Relaxed structures: ScCu5

In ScCu5, one Cu atom in 30 (6-fold site) was replaced by Zn or Ag. All runs used one cell of 36 atoms, in which the atoms and the lattice relaxed.

ScCu5 (P6/mmm), relaxed in PBEsol:
{"group": "P6/mmm", "cell": {"a": 4.816, "c": 4.026}, "sites": [["Cu", "2c", "1/3", "2/3", 0], ["Cu", "3g", 0, 0.5, 0.5], ["Sc", "1a", 0, 0, 0]]}

ScCu5 (P6/mmm), relaxed in r2SCAN+rVV10:
{"group": "P6/mmm", "cell": {"a": 4.822, "c": 4.026}, "sites": [["Cu", "2c", "1/3", "2/3", 0], ["Cu", "3g", 0, 0.5, 0.5], ["Sc", "1a", 0, 0, 0]]}

ScCu5 (P6/mmm), relaxed in HISS:
{"group": "P6/mmm", "cell": {"a": 4.897, "c": 4.103}, "sites": [["Cu", "2c", "1/3", "2/3", 0], ["Cu", "3g", 0, 0.5, 0.5], ["Sc", "1a", 0, 0, 0]]}

ScCu5 (P6/mmm), relaxed in HSE06:
{"group": "P6/mmm", "cell": {"a": 4.901, "c": 4.102}, "sites": [["Cu", "2c", "1/3", "2/3", 0], ["Cu", "3g", 0, 0.5, 0.5], ["Sc", "1a", 0, 0, 0]]}

Zn substituting for Cu (6-fold site) in ScCu5 (P6/mmm), 1 in 30, relaxed in r2SCAN:
{"group": "P-62m", "cell": {"a": 8.413, "c": 8.071}, "sites": [["Cu", "1b", 0, 0, 0.5], ["Cu", "2c", "1/3", "2/3", 0], ["Cu", "2d", "1/3", "2/3", 0.5], ["Cu", "3f", 0, 0.6706, 0], ["Cu", "3g", 0, 0.6642, 0.5], ["Cu", "6i", 0, 0.8328, 0.2522], ["Cu", "12l", 0.1668, 0.6669, 0.2497], ["Sc", "3f", 0, 0.3423, 0], ["Sc", "3g", 0, 0.3321, 0.5], ["Zn", "1a", 0, 0, 0]]}

Zn substituting for Cu (6-fold site) in ScCu5 (P6/mmm), 1 in 30, relaxed in PBEsol:
{"group": "P-62m", "cell": {"a": 8.367, "c": 8.044}, "sites": [["Cu", "1b", 0, 0, 0.5], ["Cu", "2c", "1/3", "2/3", 0], ["Cu", "2d", "1/3", "2/3", 0.5], ["Cu", "3f", 0, 0.3296, 0], ["Cu", "3g", 0, 0.3359, 0.5], ["Cu", "6i", 0, 0.1671, 0.2522], ["Cu", "12l", 0.1668, 0.4999, 0.2496], ["Sc", "3f", 0, 0.6578, 0], ["Sc", "3g", 0, 0.6679, 0.5], ["Zn", "1a", 0, 0, 0]]}

Zn substituting for Cu (6-fold site) in ScCu5 (P6/mmm), 1 in 30, relaxed in r2SCAN+rVV10:
{"group": "P-62m", "cell": {"a": 8.377, "c": 8.044}, "sites": [["Cu", "1b", 0, 0, 0.5], ["Cu", "2c", "1/3", "2/3", 0], ["Cu", "2d", "1/3", "2/3", 0.5], ["Cu", "3f", 0, 0.3295, 0], ["Cu", "3g", 0, 0.3358, 0.5], ["Cu", "6i", 0, 0.1672, 0.2521], ["Cu", "12l", 0.1668, 0.4999, 0.2497], ["Sc", "3f", 0, 0.658, 0], ["Sc", "3g", 0, 0.6678, 0.5], ["Zn", "1a", 0, 0, 0]]}

Zn substituting for Cu (6-fold site) in ScCu5 (P6/mmm), 1 in 30, relaxed in HISS:
{"group": "P-62m", "cell": {"a": 8.508, "c": 8.193}, "sites": [["Cu", "1b", 0, 0, 0.5], ["Cu", "2c", "1/3", "2/3", 0], ["Cu", "2d", "1/3", "2/3", 0.5], ["Cu", "3f", 0, 0.6712, 0], ["Cu", "3g", 0, 0.6643, 0.5], ["Cu", "6i", 0, 0.833, 0.2522], ["Cu", "12l", 0.1668, 0.6669, 0.2496], ["Sc", "3f", 0, 0.3425, 0], ["Sc", "3g", 0, 0.3318, 0.5], ["Zn", "1a", 0, 0, 0]]}

Zn substituting for Cu (6-fold site) in ScCu5 (P6/mmm), 1 in 30, relaxed in HSE06:
{"group": "P-62m", "cell": {"a": 8.517, "c": 8.194}, "sites": [["Cu", "1b", 0, 0, 0.5], ["Cu", "2c", "1/3", "2/3", 0], ["Cu", "2d", "1/3", "2/3", 0.5], ["Cu", "3f", 0, 0.6711, 0], ["Cu", "3g", 0, 0.6639, 0.5], ["Cu", "6i", 0, 0.8329, 0.2524], ["Cu", "12l", 0.1668, 0.6669, 0.2496], ["Sc", "3f", 0, 0.3428, 0], ["Sc", "3g", 0, 0.3318, 0.5], ["Zn", "1a", 0, 0, 0]]}

Ag substituting for Cu (6-fold site) in ScCu5 (P6/mmm), 1 in 30, relaxed in r2SCAN:
{"group": "P-62m", "cell": {"a": 8.414, "c": 8.139}, "sites": [["Ag", "1a", 0, 0, 0], ["Cu", "1b", 0, 0, 0.5], ["Cu", "2c", "1/3", "2/3", 0], ["Cu", "2d", "1/3", "2/3", 0.5], ["Cu", "3f", 0, 0.6682, 0], ["Cu", "3g", 0, 0.6594, 0.5], ["Cu", "6i", 0, 0.8304, 0.2592], ["Cu", "12l", 0.1663, 0.6649, 0.2492], ["Sc", "3f", 0, 0.3428, 0], ["Sc", "3g", 0, 0.3309, 0.5]]}

Ag substituting for Cu (6-fold site) in ScCu5 (P6/mmm), 1 in 30, relaxed in PBEsol:
{"group": "P-62m", "cell": {"a": 8.367, "c": 8.11}, "sites": [["Ag", "1a", 0, 0, 0], ["Cu", "1b", 0, 0, 0.5], ["Cu", "2c", "1/3", "2/3", 0], ["Cu", "2d", "1/3", "2/3", 0.5], ["Cu", "3f", 0, 0.3316, 0], ["Cu", "3g", 0, 0.3406, 0.5], ["Cu", "6i", 0, 0.1695, 0.259], ["Cu", "12l", 0.1663, 0.5014, 0.2491], ["Sc", "3f", 0, 0.6577, 0], ["Sc", "3g", 0, 0.6693, 0.5]]}

Ag substituting for Cu (6-fold site) in ScCu5 (P6/mmm), 1 in 30, relaxed in r2SCAN+rVV10:
{"group": "P-62m", "cell": {"a": 8.379, "c": 8.112}, "sites": [["Ag", "1a", 0, 0, 0], ["Cu", "1b", 0, 0, 0.5], ["Cu", "2c", "1/3", "2/3", 0], ["Cu", "2d", "1/3", "2/3", 0.5], ["Cu", "3f", 0, 0.3317, 0], ["Cu", "3g", 0, 0.3405, 0.5], ["Cu", "6i", 0, 0.1695, 0.2591], ["Cu", "12l", 0.1663, 0.5013, 0.2492], ["Sc", "3f", 0, 0.6574, 0], ["Sc", "3g", 0, 0.6691, 0.5]]}

Ag substituting for Cu (6-fold site) in ScCu5 (P6/mmm), 1 in 30, relaxed in HISS:
{"group": "P-62m", "cell": {"a": 8.511, "c": 8.262}, "sites": [["Ag", "1a", 0, 0, 0], ["Cu", "1b", 0, 0, 0.5], ["Cu", "2c", "1/3", "2/3", 0], ["Cu", "2d", "1/3", "2/3", 0.5], ["Cu", "3f", 0, 0.6681, 0], ["Cu", "3g", 0, 0.6605, 0.5], ["Cu", "6i", 0, 0.8306, 0.2586], ["Cu", "12l", 0.1663, 0.665, 0.2492], ["Sc", "3f", 0, 0.3423, 0], ["Sc", "3g", 0, 0.3311, 0.5]]}

Ag substituting for Cu (6-fold site) in ScCu5 (P6/mmm), 1 in 30, relaxed in HSE06:
{"group": "P-62m", "cell": {"a": 8.517, "c": 8.26}, "sites": [["Ag", "1a", 0, 0, 0], ["Cu", "1b", 0, 0, 0.5], ["Cu", "2c", "1/3", "2/3", 0], ["Cu", "2d", "1/3", "2/3", 0.5], ["Cu", "3f", 0, 0.6681, 0], ["Cu", "3g", 0, 0.6603, 0.5], ["Cu", "6i", 0, 0.8306, 0.2586], ["Cu", "12l", 0.1662, 0.6649, 0.2492], ["Sc", "3f", 0, 0.3422, 0], ["Sc", "3g", 0, 0.3311, 0.5]]}
